Hexagonal DyNi5Sn from first principles

The starting structure is that of PrNi5Sn (P63/mmc), with Pr replaced by Dy.

Method
VASP relaxed the atoms and the lattice in PBE, with PBE PAW potentials (Ni_pv, Sn_d, Dy_3), a 520 eV cutoff, Gaussian smearing of 0.1 eV and 6×6×2 k-points along the computed cell's own vectors. The spins are collinear and spin–orbit coupling is left out, so no moment has an orbital part. An atom's moment is the part within a sphere round it, so the atoms' moments needn't add up to the cell's.

Computing times, on virtual CPUs of a shared server
Method | k-points | Work | Runs | Total CPU time
PBE (VASP) | 6×6×2 | 1 cell of 28 atoms, relaxed | 2 | 4.9 h
A total includes any relaxation, mostly from another method's geometry, and further runs for band edges, spin states, other properties or references, whose cells and meshes can differ.

The 4f electrons of Dy are frozen in the core, as in Dy³⁺, so no computed moment includes theirs. By Hund's rules the free ion has 10 μB, from spin and orbit together, and a crystal's field can lower that. The PBE formation energy is against the pure elements, each relaxed by the same method, and has no fitted corrections. In a test on known compounds, such values lay typically 0.05 eV per atom from measured enthalpies, and over 0.18 in one case of ten. It doesn't show whether the crystal is stable against other compounds.

Results
Property | Method and value
Net spin moment of the 28-atom cell, without the 4f electrons of Dy | PBE gives 0.91 μB
Formation energy | PBE gives −0.370 eV/atom
Volume | PBE gives 14.26 Å³ per atom

In PBE the state given has no atom with a moment of 0.1 μB or more, and no gap or one of under 0.1 eV. Its spins started with sizes of 1.5 μB on Ni. The crystal was relaxed from a start with parallel spins. No antiparallel start was tried, and one might keep its moments. The relaxation kept the symmetry of the atoms and their starting spins. Any distortions of under 0.02 Å were then averaged out.

Structure
The crystal is hexagonal (P63/mmc). Its 28-atom cell in POSCAR format:
DyNi5Sn
1.0
4.8602 0 0
-2.4301 4.209 0
0 0 19.5146
Ni Sn Dy
20 4 4
Direct
0.1659 0.3318 0.8535
0.6682 0.8341 0.8535
0.1659 0.8341 0.8535
0.8341 0.6682 0.1465
0.3318 0.1659 0.1465
0.8341 0.1659 0.1465
0.8341 0.6682 0.3535
0.3318 0.1659 0.3535
0.8341 0.1659 0.3535
0.1659 0.3318 0.6465
0.6682 0.8341 0.6465
0.1659 0.8341 0.6465
0.6667 0.3333 0.4577
0.3333 0.6667 0.5423
0.3333 0.6667 0.9577
0.6667 0.3333 0.0423
0.6667 0.3333 0.25
0.3333 0.6667 0.75
0 0 0.75
0 0 0.25
0.6667 0.3333 0.9125
0.3333 0.6667 0.0875
0.3333 0.6667 0.4125
0.6667 0.3333 0.5875
0.6667 0.3333 0.75
0.3333 0.6667 0.25
0 0 0
0 0 0.5

Spin moments in μB, without the 4f electrons of Dy, in the same order of atoms:
PBE: 0.05 0.05 0.05 0.05 0.05 0.05 0.05 0.05 0.05 0.05 0.05 0.05 0.02 0.02 0.02 0.02 0.09 0.09 0.09 0.09 0.00 0.00 0.00 0.00 −0.01 −0.01 −0.01 −0.01